Relaxed structures: Ni8Zr5Ti3

Shear strain was applied to Ni8Zr5Ti3 between [100] and [001]. The strain is the decrease of the right angle between them, in hundredths of a radian. Indices refer to the conventional cell of the ordered crystal (I4/mmm). Only the atoms relaxed in the strained cells.

Ni8Zr5Ti3 (I4/mmm), +0.75% shear strain between [100] and [001], relaxed in r2SCAN (VASP):
{"group": "C2/m", "cell": {"a": 13.705, "b": 6.309, "c": 6.309, "beta": 116.98}, "sites": [["Ni", "8j", 0.1369, 0.2776, 0.8594], ["Ni", "8j", 0.1378, 0.2779, 0.416], ["Ti", "2a", 0, 0, 0], ["Ti", "4i", 0.25, 0.5, 0.2496], ["Zr", "2b", 0, 0.5, 0], ["Zr", "2c", 0, 0, 0.5], ["Zr", "2d", 0, 0.5, 0.5], ["Zr", "4i", 0.2184, 0, 0.2188]]}

Ni8Zr5Ti3 (I4/mmm), +0.75% shear strain between [100] and [001], relaxed in PBEsol (VASP):
{"group": "C2/m", "cell": {"a": 13.627, "b": 6.253, "c": 6.253, "beta": 116.88}, "sites": [["Ni", "8j", 0.1373, 0.2766, 0.8608], ["Ni", "8j", 0.1382, 0.277, 0.4154], ["Ti", "2a", 0, 0, 0], ["Ti", "4i", 0.25, 0.5, 0.2496], ["Zr", "2b", 0, 0.5, 0], ["Zr", "2c", 0, 0, 0.5], ["Zr", "2d", 0, 0.5, 0.5], ["Zr", "4i", 0.2186, 0, 0.2189]]}

Ni8Zr5Ti3 (I4/mmm), +1.5% shear strain between [100] and [001], relaxed in r2SCAN (VASP):
{"group": "C2/m", "cell": {"a": 13.663, "b": 6.309, "c": 6.309, "beta": 116.64}, "sites": [["Ni", "8j", 0.1363, 0.2773, 0.8593], ["Ni", "8j", 0.1383, 0.278, 0.417], ["Ti", "2a", 0, 0, 0], ["Ti", "4i", 0.2499, 0.5, 0.2491], ["Zr", "2b", 0, 0.5, 0], ["Zr", "2c", 0, 0, 0.5], ["Zr", "2d", 0, 0.5, 0.5], ["Zr", "4i", 0.2185, 0, 0.2192]]}

Ni8Zr5Ti3 (I4/mmm), +1.5% shear strain between [100] and [001], relaxed in PBEsol (VASP):
{"group": "C2/m", "cell": {"a": 13.585, "b": 6.253, "c": 6.253, "beta": 116.54}, "sites": [["Ni", "8j", 0.1369, 0.2763, 0.8606], ["Ni", "8j", 0.1386, 0.2771, 0.4162], ["Ti", "2a", 0, 0, 0], ["Ti", "4i", 0.2499, 0.5, 0.2491], ["Zr", "2b", 0, 0.5, 0], ["Zr", "2c", 0, 0, 0.5], ["Zr", "2d", 0, 0.5, 0.5], ["Zr", "4i", 0.2187, 0, 0.2192]]}

Ni8Zr5Ti3 (I4/mmm), +2.25% shear strain between [100] and [001], relaxed in r2SCAN (VASP):
{"group": "C2/m", "cell": {"a": 13.621, "b": 6.309, "c": 6.309, "beta": 116.3}, "sites": [["Ni", "8j", 0.1358, 0.277, 0.859], ["Ni", "8j", 0.1387, 0.278, 0.4179], ["Ti", "2a", 0, 0, 0], ["Ti", "4i", 0.2499, 0.5, 0.2487], ["Zr", "2b", 0, 0.5, 0], ["Zr", "2c", 0, 0, 0.5], ["Zr", "2d", 0, 0.5, 0.5], ["Zr", "4i", 0.2186, 0, 0.2196]]}

Ni8Zr5Ti3 (I4/mmm), +2.25% shear strain between [100] and [001], relaxed in PBEsol (VASP):
{"group": "C2/m", "cell": {"a": 13.543, "b": 6.253, "c": 6.253, "beta": 116.2}, "sites": [["Ni", "8j", 0.1364, 0.2759, 0.8604], ["Ni", "8j", 0.139, 0.2771, 0.417], ["Ti", "2a", 0, 0, 0], ["Ti", "4i", 0.2498, 0.5, 0.2486], ["Zr", "2b", 0, 0.5, 0], ["Zr", "2c", 0, 0, 0.5], ["Zr", "2d", 0, 0.5, 0.5], ["Zr", "4i", 0.2187, 0, 0.2196]]}
